Trigonal Zr2SiN3 from first principles

Zr2SiN3 was derived from Zr2TiN3 (P-3m1; itself made from ZrN by substitution) by replacing Ti by Si.

Method
The geometry is from PBEsol (420 eV cutoff) under symmetry constraints. Values from the machine-learned potential MACE-MPA-0 follow a separate relaxation.

Computing times, on virtual CPUs of a shared Intel Xeon (Granite Rapids) server
Method | k-points | One run
PBEsol | 13×13×5 | 22 s on 1 CPU
r2SCAN | 13×13×5 | 19 s on 1 CPU
MACE-MPA-0 | n/a | under 1 s on 1 CPU
One run is the wall time to compute the 6-atom cell from scratch, at fixed geometry with those k-points, plus any analysis of its bands, orbitals and charges, which differs between methods.

The density of states is a broadened average over interpolated bands, and can be 20% or more from the value at the Fermi level itself. A review of the runs doubts the density of states, as the average over energy may be far from the value at the Fermi level itself, and can even change the other way.

Structure
Trigonal, P-3m1 (No. 164), with a = 2.992 Å, c = 8.064 Å
N 1a (0, 0, 0), 2d (1/3, 2/3, 0.377)
Si 1b (0, 0, 1/2)
Zr 2d (2/3, 1/3, 0.167)

Properties
Property | PBEsol | MACE-MPA-0
Formation energy (eV/atom) | −1.222 | −1.066
Volume per atom (Å³) | 10.42 | 10.92
Bulk modulus (GPa) | 243 | 243
Density of states at E_F (states/eV per atom) | 0.34 | n/a
Shear modulus (GPa) | 127 | 93
Debye temperature from elasticity (K) | 660 | 575
Highest phonon at Γ (cm⁻¹) | 657 | 572

It has no band gap in PBEsol, and the states at the Fermi level are mainly Zr d.

Stability
At 0 K, PBEsol finds no imaginary vibration at the zone centre.